Relaxed structures: CdF2

In CdF2, every Cd atom was replaced by Ca, Zn or Hg. Each began in the structure of CdF2, and the atoms and the lattice relaxed within its symmetry.

ZnF2 (Fm-3m), unstable to distortion according to a learned potential, relaxed in PBE (Quantum ESPRESSO):
{"group": "Fm-3m", "cell": {"a": 5.075}, "sites": [["F", "8c", 0.25, 0.25, 0.25], ["Zn", "4a", 0, 0, 0]]}

HgF2 (Fm-3m), held on the lattice of CdF2, relaxed in PBE (Quantum ESPRESSO):
{"group": "Fm-3m", "cell": {"a": 5.489}, "sites": [["F", "8c", 0.25, 0.25, 0.25], ["Hg", "4a", 0, 0, 0]]}
